Monoclinic Y3In3Ga2N8 from first principles

This crystal was built from Y3In3Al2N8 (Cm; itself made from Y3ScN4 by substitution) by replacing Al by Ga.

Method
LDA: plane-wave DFT (VASP), gave the structure
SevenNet-0+D3(BJ): machine-learned potential, relaxed for itself
r2SCAN: meta-GGA DFT (VASP), relaxed for itself

Computing times, on virtual CPUs of a shared server
Method | k-points | One run
LDA (VASP) | 8×5×8 | 2.8 min on 8 CPUs
r2SCAN (VASP) | 8×5×8 | 7 min on 16 CPUs
SevenNet-0+D3(BJ) | n/a | under 1 s on 1 CPU
One run is the wall time to compute the 16-atom cell from scratch, at fixed geometry with those k-points, plus any analysis of its bands, orbitals and charges, which differs between methods.

A machine-learned potential finds that this structure, once disturbed, distorts and gains at least 60 meV per atom.

Structure
The crystal is monoclinic, Cm (No. 8), with a = 21.114 Å, b = 3.253 Å, c = 5.741 Å, β = 96.1°. Its sites are N 2a (0.5564, 0, 0.151), 2a (0.1842, 0, 0.058), 2a (0.9444, 0, 0.353), 2a (0.3129, 0, 0.442), 2a (0.0555, 0, 0.673), 2a (0.6825, 0, 0.556), 2a (0.4467, 0, 0.817), 2a (0.8151, 0, 0.949); Ga 2a (0.0068, 0, 0.975), 2a (0.4952, 0, 0.525); Y 2a (0.3871, 0, 0.136), 2a (0.7488, 0, 0.250), 2a (0.2485, 0, 0.750); In 2a (0.1183, 0, 0.366), 2a (0.8747, 0, 0.633), 2a (0.6229, 0, 0.866).

Stability
At 0 K, SevenNet-0+D3(BJ) finds it unstable, with imaginary vibration at the zone centre (down to 51i cm⁻¹).

Properties
Property | Method and value
Band gap (eV) | LDA gives 1.07, r2SCAN gives 1.30
Formation energy (eV/atom) | LDA gives −0.828, SevenNet-0+D3(BJ) gives −0.683
Volume per atom (Å³) | LDA gives 12.25, SevenNet-0+D3(BJ) gives 12.68, r2SCAN gives 12.78
Harmonic-mean electron mass (m_e) | LDA gives 0.169

In LDA the gap is indirect; the valence edge is mainly N p.